Relaxed structures: CdGeAs2

In CdGeAs2, every As atom was replaced by P or Bi. Each began in the structure of CdGeAs2, and the atoms and the lattice relaxed within its symmetry.

CdGeP2 (I-42d), relaxed in r2SCAN+SOC (our DFT code):
{"group": "I-42d", "cell": {"a": 5.758, "c": 10.832}, "sites": [["Cd", "4a", 0, 0, 0], ["Ge", "4b", 0, 0, 0.5], ["P", "8d", 0.2167, 0.75, 0.625]]}

CdGeP2 (I-42d), held on the lattice of CdGeAs2, relaxed in PBEsol (our DFT code):
{"group": "I-42d", "cell": {"a": 5.943, "c": 11.311}, "sites": [["Cd", "4a", 0, 0, 0], ["Ge", "4b", 0, 0, 0.5], ["P", "8d", 0.2183, 0.75, 0.625]]}

CdGeP2 (I-42d), held on the lattice of CdGeAs2, relaxed in r2SCAN+SOC (our DFT code):
{"group": "I-42d", "cell": {"a": 5.979, "c": 11.3}, "sites": [["Cd", "4a", 0, 0, 0], ["Ge", "4b", 0, 0, 0.5], ["P", "8d", 0.2144, 0.75, 0.625]]}

CdGeP2 (I-42d), held on the lattice of CdGeAs2, relaxed in HSE06 (our DFT code):
{"group": "I-42d", "cell": {"a": 5.985, "c": 11.315}, "sites": [["Cd", "4a", 0, 0, 0], ["Ge", "4b", 0, 0, 0.5], ["P", "8d", 0.2134, 0.75, 0.625]]}

CdGeP2 (I-42d), held on the lattice of CdGeAs2, relaxed in LDA (CP2K):
{"group": "I-42d", "cell": {"a": 5.889, "c": 11.224}, "sites": [["Cd", "4a", 0, 0, 0], ["Ge", "4b", 0, 0, 0.5], ["P", "8d", 0.2172, 0.75, 0.625]]}
